Crystal record: MoGaF6 (Fm-3m)

MoGaF6 was built from MoInF6 (Fm-3m) by replacing In by Ga.

How was it computed?
Structure relaxed by r2SCAN in the program VASP. Also run on that structure: the hybrid HSE06 (VASP). Relaxed separately: PBEsol (VASP).

Computing times, on virtual CPUs of a shared Intel Xeon server
Method | k-points | One run
r2SCAN (VASP) | 9×9×9 | not given
PBEsol (VASP) | 9×9×9 | not given
TASK (VASP) | 9×9×9 | not given
HSE06 (VASP) | 5×5×5 | not given
PBEsol+DMFT (w2dynamics) | 10×10×10 | 5.7 min on 8 CPUs
One run is the wall time to compute the 8-atom cell from scratch, at fixed geometry with those k-points, plus any analysis of its bands, orbitals and charges, which differs between methods. DMFT's k-points and times are for primitive cells, which can have fewer atoms, and one run covers its bands and all the iterations of its loop.

A machine-learned potential finds that this structure, once disturbed, distorts and gains at least 21 meV per atom. The spins were started parallel, and another order may lie lower.

Where are the atoms?
{"space_group": "Fm-3m (No. 225)", "abc_angstrom": [7.876, 7.876, 7.876], "angles": [90, 90, 90], "sites": [["F", "24e", 0, 0, 0.2395], ["Mo", "4b", 0, 0, 0.5], ["Ga", "4a", 0, 0, 0]]}

Ga has 6 F at 1.89 Å; Mo has 6 F at 2.05 Å.

What is known of its stability?
At 0 K, the machine-learned potential MACE-MPA-0 finds it unstable, with imaginary vibration at the zone centre (down to 93i cm⁻¹).

What does the calculation predict?
Property | Method and value
Band gap (eV) | r2SCAN gives 2.01, HSE06 gives 3.47, PBEsol gives 0.88
Formation energy (eV/atom) | r2SCAN gives −2.717, PBEsol gives −2.366
Spin moment per atom (μB) | r2SCAN gives 0.38, HSE06 gives 0.38, PBEsol gives 0.38
Volume per atom (Å³) | r2SCAN gives 15.27, PBEsol gives 15.16
Harmonic-mean electron mass (m_e) | r2SCAN gives 0.640

In r2SCAN the valence edge is mainly Mo d; the conduction edge is mainly Mo d and Ga s. The Bethe-Salpeter method HSE06+BSE in the program VASP has no result, as its attraction between an electron and a hole came out nearly as large as the gap, or larger. Dynamical mean-field theory (PBEsol+DMFT in w2dynamics; U = 3.7 eV and J = 0.53 eV on Mo d; a static U of 12 eV on F p) describes the paramagnet at 600 K. Such results depend on U and J, and a gap is typically 0.6 eV off. The paramagnet is an insulator, whose states are 90% Mo d just below the gap and 90% just above. It has a gap of about 3.7 eV and unscreened d moments of up to 2.9 μB.